Trigonal TiRe3S5Te3 from first principles

This crystal was built from ZrMo3S5Te3 (P3m1; itself made from MoS2 by substitution) by replacing Zr by Ti, then replacing Mo by Re.

Our DFT code relaxed the cell in r2SCAN+D3(BJ), with our DFT code's soft PAW datasets, plane waves to 500 eV, Gaussian smearing of 0.1 eV. A copy was also relaxed with the hybrid HSE06+D3(BJ) (our DFT code).

Computing times, on virtual CPUs of a shared AMD EPYC server
Method | k-points | One run
r2SCAN+D3(BJ) (our DFT code) | 11×11×1 | 59 s on 1 CPU
HSEsol+SOC (our DFT code) | 10×10×1 | 4.5 min on 16 CPUs
HSE06+D3(BJ) (our DFT code) | 10×10×1 | 2 min on 4 CPUs
One run is the wall time to compute the 12-atom cell from scratch, at fixed geometry with those k-points, plus any analysis of its bands, orbitals and charges, which differs between methods.

A machine-learned potential finds that this structure, once disturbed, distorts and gains at least 31 meV per atom. The formation energy's elemental references include the S8 molecule. HSE06+D3(BJ) (our DFT code): In tests on layered crystals, this functional made a layer's own lattice about 1% too small, and put the layers about 3% too close. HSE06+D3(BJ) tends to make a metal's bands too wide and its moments too large, so a GGA is often nearer to measurement. The density of states is a broadened average over interpolated bands, and can be 20% or more from the value at the Fermi level itself.

The crystal is trigonal (P3m1). Its primitive cell in extended XYZ format, in Å:
12
Lattice="3.3501 0 0 -1.675 2.9013 0 0 0 25.3982" pbc="T T T"
S 1.675 0.967 7.812
S 0 1.934 4.76
S 0 1.934 1.922
S 1.675 0.967 20.673
S 0 1.934 14.272
Ti 0 1.934 22.061
Re 1.675 0.967 3.342
Re 0 1.934 9.18
Re 1.675 0.967 15.641
Te 1.675 0.967 11.122
Te 0 1.934 17.575
Te 1.675 0.967 24.028

At 0 K, r2SCAN+D3(BJ) finds no imaginary vibration at the zone centre, though HSE06+D3(BJ) finds it unstable, with imaginary vibration at the zone centre (down to 29i cm⁻¹).

Formation energy (eV/atom): r2SCAN+D3(BJ) gives −0.409, HSE06+D3(BJ) gives −0.421
Volume per atom (Å³): r2SCAN+D3(BJ) gives 20.57, HSE06+D3(BJ) gives 18.95
Density of states within 0.4 eV of E_F (states/eV per atom): r2SCAN+D3(BJ) gives 0.75, HSE06+D3(BJ) gives 0.53

It has no band gap in r2SCAN+D3(BJ). It has none in HSEsol+SOC or HSE06+D3(BJ) either. SCAN in the program VASP has no result, as it failed a test of convergence.